Relaxed structures: TmAgSe2

Films of TmAgSe2 with (001) faces were cut to different thicknesses. Each has the bulk's composition, and bare surfaces. The in-plane lattice was held at the bulk's, and all atoms relaxed.

TmAgSe2 (P212121), spin-polarized, relaxed in PBEsol:
{"group": "P2_12_12_1", "cell": {"a": 4.179, "b": 6.564, "c": 13.64}, "sites": [["Ag", "4a", 0.0039, 0.2045, 0.3704], ["Se", "4a", 0.2237, 0.5929, 0.7265], ["Se", "4a", 0.2254, 0.0024, 0.5241], ["Tm", "4a", 0.2222, 0.7031, 0.375]]}

The (001) surface of TmAgSe2 (P212121), 6.8 Å film, spin-polarized, relaxed in PBEsol:
8
Lattice="4.1786 0 0 0 6.5639 0 0 0 19.1608" pbc="T T F"
Se 3.134 6.562 6.341
Tm 1.044 5.542 7.795
Ag 3.133 1.551 8.294
Se 3.134 3.985 9.132
Se 1.045 0.703 10.029
Ag 1.045 4.833 10.867
Tm 3.134 2.26 11.365
Se 1.045 3.28 12.82
